Relaxed structures: MnCuCdAl

Films of MnCuCdAl with (110) faces were cut to different thicknesses. Each has the bulk's composition, and bare surfaces. The in-plane lattice was held at the bulk's, and all atoms relaxed.

The (110) surface of MnCuCdAl (P4mm), 4.0 Å film, spin-polarized, relaxed in PBEsol (VASP):
8
Lattice="7.1049 0 0 0 4.0068 0 0 0 15.0034" pbc="T T F"
Cd 1.691 2.003 6.379
Al 5.422 2.003 6.363
Mn 3.774 0 6.643
Cu 6.875 0 6.589
Mn 3.774 2.003 8.36
Cu 6.875 2.003 8.414
Cd 1.691 0 8.624
Al 5.422 0 8.641

The (110) surface of MnCuCdAl (P4mm), 6.0 Å film, spin-polarized, relaxed in PBEsol (VASP):
12
Lattice="7.1049 0 0 0 4.0068 0 0 0 17.0067" pbc="T T F"
Cd 1.692 2.003 6.334
Al 5.412 2.003 6.434
Cu 6.888 0 6.542
Mn 3.742 0 6.618
Cd 1.701 0 8.503
Al 5.416 0 8.503
Mn 3.777 2.003 8.503
Cu 6.925 2.003 8.503
Mn 3.742 0 10.389
Cu 6.888 0 10.465
Al 5.412 2.003 10.573
Cd 1.692 2.003 10.673

The (110) surface of MnCuCdAl (P4mm), 8.0 Å film, spin-polarized, relaxed in PBEsol (VASP):
16
Lattice="7.1049 0 0 0 4.0068 0 0 0 19.0101" pbc="T T F"
Cd 1.694 2.003 6.325
Al 5.41 2.003 6.447
Mn 3.758 0 6.603
Cu 6.876 0 6.574
Cd 1.735 0 8.467
Al 5.362 0 8.527
Mn 3.759 2.003 8.494
Cu 6.931 2.003 8.522
Mn 3.759 0 10.516
Cu 6.931 0 10.488
Cd 1.735 2.003 10.543
Al 5.362 2.003 10.483
Mn 3.758 2.003 12.407
Cu 6.876 2.003 12.436
Al 5.41 0 12.563
Cd 1.694 0 12.685
